Computed properties of CdMg7S6Te2 (P3m1)

This crystal was modelled from CdZn7S6Te2 (P3m1; itself made from ZnS by substitution) by replacing Zn by Mg.

How was it computed?
The geometry is from PBEsol (Quantum ESPRESSO, 45 Ry cutoff) under symmetry constraints. Single-point runs followed with the hybrid HSE06@PBE (GPAW). Values from the machine-learned potential PET-OMat-S follow a separate relaxation.

Computing times, on virtual CPUs of a shared server
Method | k-points | One run
PBEsol (Quantum ESPRESSO) | 8×8×1 | 3 min on 8 CPUs
HSE06@PBE (GPAW) | 4×4×1 | not given
PET-OMat-S | n/a | under 1 s on 1 CPU
One run is the wall time to compute the 16-atom cell from scratch, at fixed geometry with those k-points, plus any analysis of its bands, orbitals and charges, which differs between methods.

Spin-orbit coupling is left out of the properties listed below, though the crystal holds Te. The formation energy's elemental references include the S8 molecule.

Where are the atoms?
The crystal is trigonal (P3m1). Its primitive cell in extended XYZ format, in Å:
16
Lattice="0 -3.5911 2.0733 0 3.5911 2.0733 -27.0569 0 0" pbc="T T T"
S -16.002 1.197 2.073
S -9.715 0 0
S -22.497 -1.197 2.073
S -12.853 -1.197 2.073
S -19.366 0 0
S -2.572 1.197 2.073
Mg -20.057 -1.197 2.073
Mg -3.271 -1.197 2.073
Mg -0.122 1.197 2.073
Mg -23.173 0 0
Mg -7.275 0 0
Mg -10.403 -1.197 2.073
Mg -13.556 1.197 2.073
Cd -16.83 0 0
Te -25.956 0 0
Te -6.052 -1.197 2.073

What is known of its stability?
At 0 K, PET-OMat-S finds no imaginary vibration in a supercell of 64 atoms.

What does the calculation predict?
Property | Method and value
Band gap (eV) | PBEsol gives 0.69, HSE06@PBE gives 1.54
Formation energy (eV/atom) | PBEsol gives −1.133, PET-OMat-S gives −1.147
Volume per atom (Å³) | PBEsol gives 25.18, PET-OMat-S gives 26.00
Bulk modulus (GPa) | PET-OMat-S gives 47

In PBEsol the gap is direct; the valence edge is mainly Te p; the conduction edge is mainly Cd s and S s. Local-orbital PBEsol in the program CP2K has no result, as it failed a test of convergence.